MnHgI2 (C2/m)

This crystal was modelled from MnHgCl2 (C2/m) by replacing Cl by I.

The geometry is from PBEsol (GPAW, 600 eV cutoff) under symmetry constraints. Single-point runs followed with the hybrid HSE06 (VASP), local-orbital PBEsol+U (SIESTA; U = 4 eV on Mn 3d) and r2SCAN (VASP).

Computing times, on virtual CPUs of a shared Intel Xeon server
Method | k-points | One run
PBEsol (GPAW) | 7×5×7 | 6.6 min on 8 CPUs
PBEsol+U (SIESTA) | 7×5×7 | not given
r2SCAN (VASP) | 7×5×7 | not given
HLE17 (VASP) | 7×5×7 | not given
HSE06 (VASP) | 4×3×4 | not given
PBEsol+DMFT (w2dynamics) | 10×10×10 | not given
One run is the wall time to compute the 8-atom cell from scratch, at fixed geometry with those k-points, plus any analysis of its bands, orbitals and charges, which differs between methods. DMFT's k-points and times are for primitive cells, which can have fewer atoms, and one run covers its bands and all the iterations of its loop.

The relaxed crystal lies within 0.1 Å of the higher symmetry R-3m. In a test of crystals so near a higher symmetry, about one in twenty had stopped over 1 meV per atom short of its minimum. Spin-orbit coupling is left out of the properties listed below, though the crystal holds Hg and I. The formation energy's elemental references include the I2 molecule and antiferromagnetic fcc Mn. Bulk MnHgI2 was computed with one antiparallel order, which can lower its symmetry. At its relaxed geometry under PBEsol, the parallel order ends about 25 meV per magnetic atom higher, and no other order was tried.

Property | Method and value
Band gap (eV) | PBEsol gives 1.12, HSE06 gives 3.03, PBEsol+U gives 2.41, r2SCAN gives 2.14
Formation energy (eV/atom) | PBEsol gives −0.334
Volume per atom (Å³) | PBEsol gives 33.09

In PBEsol the gap is direct in this ordered cell; the valence edge is mainly I p and Mn d; the conduction edge is mainly Mn d. The machine-learned potential SevenNet-0 has no result, as it relaxes the crystal to another structure. Dynamical mean-field theory (PBEsol+DMFT in w2dynamics; U = 6.8 eV and J = 0.76 eV on Mn d; a static U of 3 eV on I p) describes the paramagnet at 600 K. Such results depend on U and J, and a gap is typically 0.6 eV off. The paramagnet is an insulator, whose states are 5% Mn d just below the gap and 1% just above. It has a gap of about 2.8 eV and unscreened d moments of up to 4.9 μB.

The crystal is monoclinic (C2/m). Its primitive cell in POSCAR format:
MnHgI2
1.0
3.4668 -2.0017 -0.0466
3.4863 6.039 -0.0477
1.2793 -2.0084 9.4674
I Mn Hg
4 2 2
Direct
0.6628 0.1136 0.6744
0.8372 0.3864 0.3256
0.1628 0.6136 0.6744
0.3372 0.8864 0.3256
0.25 0.25 0.5
0.75 0.75 0.5
0 0.9989 0
0.5 0.5011 0

Mn has 6 I at 2.84 to 2.86 Å.